Relaxed structures: CdZn3Se2Te2

The amount of Al in CdZn3Se2Te2 was varied, by putting it in place of one Zn atom (site 1 of 2) in cells of 32 and 16 atoms. In each cell the atoms and the lattice relaxed.

CdZn3Se2Te2 (Amm2), relaxed in r2SCAN+SOC:
{"group": "Amm2", "cell": {"a": 4.231, "b": 8.54, "c": 12.001}, "sites": [["Cd", "2a", 0, 0, 0.4866], ["Se", "4d", 0, 0.2369, 0.8704], ["Te", "2b", 0.5, 0, 0.1274], ["Te", "2b", 0.5, 0, 0.6347], ["Zn", "2a", 0, 0, 0.993], ["Zn", "4e", 0.5, 0.2494, 0.7588]]}

Al substituting for Zn (site 1 of 2) in CdZn3Se2Te2 (Amm2), 8.33% Al, relaxed in r2SCAN:
{"group": "Imm2", "cell": {"a": 8.581, "b": 17.024, "c": 12.026}, "sites": [["Al", "2a", 0, 0, 0.0106], ["Cd", "2a", 0, 0, 0.5133], ["Cd", "2b", 0, 0.5, 0.5116], ["Cd", "4d", 0, 0.249, 0.5137], ["Se", "4c", 0.2339, 0, 0.1288], ["Se", "4c", 0.2368, 0.5, 0.1286], ["Se", "8e", 0.2378, 0.2517, 0.1299], ["Te", "4d", 0, 0.1245, 0.8748], ["Te", "4d", 0, 0.1248, 0.3649], ["Te", "4d", 0, 0.3744, 0.3662], ["Te", "4d", 0, 0.375, 0.8711], ["Zn", "2b", 0, 0.5, 0.0061], ["Zn", "4d", 0, 0.2523, 0.0099], ["Zn", "8e", 0.247, 0.3767, 0.2398], ["Zn", "8e", 0.2488, 0.1283, 0.241]]}

Al substituting for Zn (site 1 of 2) in CdZn3Se2Te2 (Amm2), 8.33% Al, relaxed in PBEsol:
{"group": "Imm2", "cell": {"a": 8.51, "b": 16.9, "c": 11.943}, "sites": [["Al", "2a", 0, 0, 0.0106], ["Cd", "2a", 0, 0, 0.5127], ["Cd", "2b", 0, 0.5, 0.5102], ["Cd", "4d", 0, 0.2488, 0.5131], ["Se", "4c", 0.2363, 0, 0.1297], ["Se", "4c", 0.2374, 0.5, 0.1286], ["Se", "8e", 0.2384, 0.2517, 0.1299], ["Te", "4d", 0, 0.1246, 0.3647], ["Te", "4d", 0, 0.1253, 0.8746], ["Te", "4d", 0, 0.3741, 0.3659], ["Te", "4d", 0, 0.375, 0.8718], ["Zn", "2b", 0, 0.5, 0.0064], ["Zn", "4d", 0, 0.2523, 0.0101], ["Zn", "8e", 0.2479, 0.3767, 0.2399], ["Zn", "8e", 0.2498, 0.1282, 0.241]]}

Al substituting for Zn (site 1 of 2) in CdZn3Se2Te2 (Amm2), 8.33% Al, relaxed in r2SCAN+SOC:
{"group": "Imm2", "cell": {"a": 8.586, "b": 17.015, "c": 12.023}, "sites": [["Al", "2a", 0, 0, 0.0108], ["Cd", "2a", 0, 0, 0.5132], ["Cd", "2b", 0, 0.5, 0.5122], ["Cd", "4d", 0, 0.2492, 0.5137], ["Se", "4c", 0.234, 0, 0.1288], ["Se", "4c", 0.2368, 0.5, 0.1284], ["Se", "8e", 0.2378, 0.2516, 0.1298], ["Te", "4d", 0, 0.1245, 0.8745], ["Te", "4d", 0, 0.1248, 0.365], ["Te", "4d", 0, 0.3746, 0.3661], ["Te", "4d", 0, 0.3749, 0.8711], ["Zn", "2b", 0, 0.5, 0.0061], ["Zn", "4d", 0, 0.2521, 0.0099], ["Zn", "8e", 0.2469, 0.3766, 0.2397], ["Zn", "8e", 0.2488, 0.1283, 0.241]]}

Al substituting for Zn (site 1 of 2) in CdZn3Se2Te2 (Amm2), 16.7% Al, relaxed in r2SCAN:
16
Lattice="8.5289 0 0 -4.2644 -4.3179 -6.0204 -4.2644 4.3179 -6.0204" pbc="T T T"
Zn -4.264 0 -11.916
Al 0 0 -11.895
Te -2.14 0 -7.637
Te 2.14 0 -7.637
Cd 0 0 -5.87
Cd 4.264 0 -5.85
Se 0 -2.266 -4.483
Se 4.264 -2.288 -4.458
Se 0 2.266 -4.483
Se 4.264 2.288 -4.458
Zn -2.086 -2.191 -3.131
Zn 2.086 -2.191 -3.131
Zn -2.086 2.191 -3.131
Zn 2.086 2.191 -3.131
Te 2.123 0 -1.537
Te 6.406 0 -1.537

Al substituting for Zn (site 1 of 2) in CdZn3Se2Te2 (Amm2), 16.7% Al, relaxed in PBEsol:
16
Lattice="8.466 0 0 -4.233 -4.2812 -5.9827 -4.233 4.2812 -5.9827" pbc="T T T"
Zn -4.233 0 -11.841
Al 0 0 -11.817
Te -2.119 0 -7.592
Te 2.12 0 -7.592
Cd 0 0 -5.836
Cd 4.233 0 -5.834
Se 0 -2.241 -4.456
Se 0 2.241 -4.456
Se 4.233 -2.246 -4.419
Se 4.233 2.246 -4.419
Zn -2.071 -2.165 -3.11
Zn 2.071 -2.165 -3.11
Zn -2.071 2.165 -3.11
Zn 2.071 2.165 -3.11
Te 2.116 0 -1.529
Te 6.35 0 -1.529

Al substituting for Zn (site 1 of 2) in CdZn3Se2Te2 (Amm2), 16.7% Al, relaxed in r2SCAN+SOC:
16
Lattice="8.5337 0 0 -4.2669 -4.3141 -6.0245 -4.2669 4.3141 -6.0245" pbc="T T T"
Zn -4.267 0 -11.924
Al 0 0 -11.906
Te -2.14 0 -7.641
Te 2.141 0 -7.641
Cd 0 0 -5.873
Cd 4.267 0 -5.858
Se 0 -2.264 -4.485
Se 4.267 -2.287 -4.46
Se 0 2.264 -4.485
Se 4.267 2.287 -4.46
Zn -2.088 -2.188 -3.134
Zn 2.088 -2.188 -3.134
Zn -2.088 2.188 -3.134
Zn 2.088 2.188 -3.134
Te 2.125 0 -1.538
Te 6.409 0 -1.538
